Relaxed structures: SnO

Biaxial strain was applied to SnO in the (001) plane. Positive strain is tensile. The atoms and the rest of the lattice relaxed, so that the only stress is the imposed one.

SnO (P4/nmm), -1.2% biaxial strain in the (001) plane, relaxed in PBE+D3(BJ) (VASP):
{"group": "P4/nmm", "origin": 2, "cell": {"a": 3.792, "c": 4.784}, "sites": [["O", "2b", 0.25, 0.75, 0.5], ["Sn", "2c", 0.25, 0.25, 0.2538]]}

SnO (P4/nmm), -2.4% biaxial strain in the (001) plane, relaxed in PBE+D3(BJ) (VASP):
{"group": "P4/nmm", "origin": 2, "cell": {"a": 3.745, "c": 4.817}, "sites": [["O", "2b", 0.25, 0.75, 0.5], ["Sn", "2c", 0.25, 0.25, 0.2522]]}

SnO (P4/nmm), -3.6% biaxial strain in the (001) plane, relaxed in PBE+D3(BJ) (VASP):
{"group": "P4/nmm", "origin": 2, "cell": {"a": 3.699, "c": 4.837}, "sites": [["O", "2b", 0.25, 0.75, 0.5], ["Sn", "2c", 0.25, 0.25, 0.25]]}

SnO (P4/nmm), -3.6% biaxial strain in the (001) plane, other dimensions held, relaxed in PBE+D3(BJ) (VASP):
{"group": "P4/nmm", "origin": 2, "cell": {"a": 3.699, "c": 4.747}, "sites": [["O", "2b", 0.25, 0.75, 0.5], ["Sn", "2c", 0.25, 0.25, 0.2459]]}
